Relaxed structures: KNbO3

In strained KNbO3, one Nb atom in 6 was replaced by Hf, W or Re. All runs used one cell of 30 atoms, in which the atoms and the lattice normal to the strained plane relaxed.

KNbO3 (Pm), under +2.25% of biaxial strain in the (001) plane, relaxed in LDA (GPAW) (doubtful):
{"group": "Pm", "cell": {"a": 3.889, "b": 4.036, "c": 4.036, "beta": 90.12}, "sites": [["K", "1b", 0.5106, 0.5, 0.5159], ["Nb", "1a", 0.0065, 0, 0.03], ["O", "1a", 0.015, 0, 0.4808], ["O", "1a", 0.5167, 0, 0.9784], ["O", "1b", 0.0164, 0.5, 0.9949]]}

Hf substituting for Nb in KNbO3 (Pm), under +2.25% of biaxial strain in the (001) plane, 1 in 6, spin-polarized, relaxed in LDA (GPAW):
30
Lattice="4.0353 -4.0359 3.9288 4.0353 4.0359 3.9288 -4.0371 0 7.8594" pbc="T T T"
O -0.069 0 1.988
Nb 0.125 0 3.876
O 1.954 0 3.887
O -0.051 0 5.845
K 2.059 -2.005 5.853
O 3.975 0 5.857
K 2.059 2.005 5.853
O 0.002 -2.023 7.782
O 4.005 -2.017 7.83
Hf -3.992 0 7.807
O -1.974 0 7.815
Nb 0.038 0 7.802
O 1.952 0 7.801
Nb 4.093 0 7.809
O 5.949 0 7.812
O 0.002 2.023 7.782
O 4.005 2.017 7.83
K -1.971 -2.009 9.764
K 2.06 -2.013 9.768
O -0.031 0 9.771
O 3.949 0 9.762
K -1.971 2.009 9.764
K 2.06 2.013 9.768
O -0.04 -1.953 11.741
Nb 0.13 0 11.736
O 1.968 0 11.734
Nb 4.159 0 11.736
O 5.994 0 11.731
O -0.04 1.953 11.741
O 3.956 0 13.624

W substituting for Nb in KNbO3 (Pm), under +2.25% of biaxial strain in the (001) plane, 1 in 6, relaxed in LDA (GPAW) (doubtful):
30
Lattice="4.0367 -4.0359 3.8901 4.0367 4.0359 3.8901 -4.0344 0 7.7779" pbc="T T T"
O 0.02 0 1.847
Nb 0.13 0 3.85
O 1.996 0 3.839
K 2.012 -2.025 5.78
O -0.008 0 5.777
O 4.036 0 5.783
K 2.012 2.025 5.78
O -0.015 -2.016 7.736
O 4.041 -2.015 7.72
O -2.034 0 7.726
Nb -0.145 0 7.733
O 2.034 0 7.731
Nb 3.876 0 7.721
O 6.157 0 7.727
W 7.979 0 7.73
O -0.015 2.016 7.736
O 4.041 2.015 7.72
K 2.02 -2.018 9.667
O -0.018 0 9.679
O 4.047 0 9.677
K 2.02 2.018 9.667
O 0.02 -2.076 11.619
Nb 0.127 0 11.618
O 1.978 0 11.625
Nb 4.168 0 11.604
O 6.026 0 11.613
O 0.02 2.076 11.619
K 2.022 -2.011 13.571
O 4.058 0 13.608
K 2.022 2.011 13.571

Re substituting for Nb in KNbO3 (Pm), under +2.25% of biaxial strain in the (001) plane, 1 in 6, relaxed in LDA (GPAW) (doubtful):
30
Lattice="4.0365 -4.0359 3.879 4.0365 4.0359 3.879 -4.0347 0 7.7561" pbc="T T T"
O -0.014 0 1.831
O -1.988 0 3.826
Nb -0.108 0 3.828
O 2.054 0 3.823
Nb 3.93 0 3.828
K 2.019 -2.012 5.777
O -0.014 0 5.758
O 4.061 0 5.767
K 2.019 2.012 5.777
O -0.003 -2.016 7.72
O 4.061 -2.012 7.694
Re -3.978 0 7.704
O -2.136 0 7.704
Nb 0.142 0 7.709
O 1.996 0 7.703
Nb 4.183 0 7.707
O 6.098 0 7.712
O -0.003 2.016 7.72
O 4.061 2.012 7.694
O -0.003 0 9.646
K 2.027 -2.027 9.654
O 4.048 0 9.654
K 2.027 2.027 9.654
O -0.014 -2.089 11.583
O 2.04 0 11.589
Nb 3.928 0 11.587
O -0.014 2.089 11.583
K 2.014 -2.036 13.506
K 2.014 2.036 13.506
O 4.023 0 13.583
